Computed properties of Mn2Co2SiGe (P-6m2)

The starting structure is that of MnCoGe (P6_3/mmc), with 1/2 of the Ge replaced by Si in one ordered arrangement.

Method
Structure relaxed by PBEsol in the program GPAW. Also run on that structure: LDA (VASP). Relaxed separately: the machine-learned potential MACE-MPA-0.

Computing times, on virtual CPUs of a shared Intel Xeon server
Method | k-points | One run
PBEsol (GPAW) | 12×12×8 | 2.3 min on 8 CPUs
LDA (VASP) | 12×12×8 | not given
MACE-MPA-0 | n/a | under 1 s on 1 CPU
One run is the wall time to compute the 6-atom cell from scratch, at fixed geometry with those k-points, plus any analysis of its bands, orbitals and charges, which differs between methods.

The formation energy's elemental references include antiferromagnetic fcc Mn. The density of states is a broadened average over interpolated bands, and can be 20% or more from the value at the Fermi level itself. Bulk Mn2Co2SiGe was computed with parallel spins. At its relaxed geometry under PBEsol, the lower of two antiparallel starts ends within 15 meV per magnetic atom, so the true order is left open.

Structure
The crystal is hexagonal (P-6m2). Its primitive cell in extended XYZ format, in Å:
6
Lattice="3.9792 0 0 -1.9896 3.4461 0 0 0 4.9798" pbc="T T T"
Si 1.99 1.149 2.49
Mn 0 0 3.713
Mn 0 0 1.267
Co 0 2.297 2.49
Co 1.99 1.149 0
Ge 0 2.297 0

Properties
Formation energy (eV/atom): PBEsol gives −0.326, MACE-MPA-0 gives −0.331
Spin moment per atom (μB): PBEsol gives 0.86, LDA gives 0.82
Volume per atom (Å³): PBEsol gives 11.38, MACE-MPA-0 gives 11.96
Bulk modulus (GPa): MACE-MPA-0 gives 145
Density of states at E_F (states/eV per atom): PBEsol gives 0.79, LDA gives 0.86

It has no band gap in PBEsol, and the states at the Fermi level are mainly Co d and Mn d.

Stability
At 0 K, MACE-MPA-0 finds it unstable, with imaginary vibration at the zone centre (down to 66i cm⁻¹).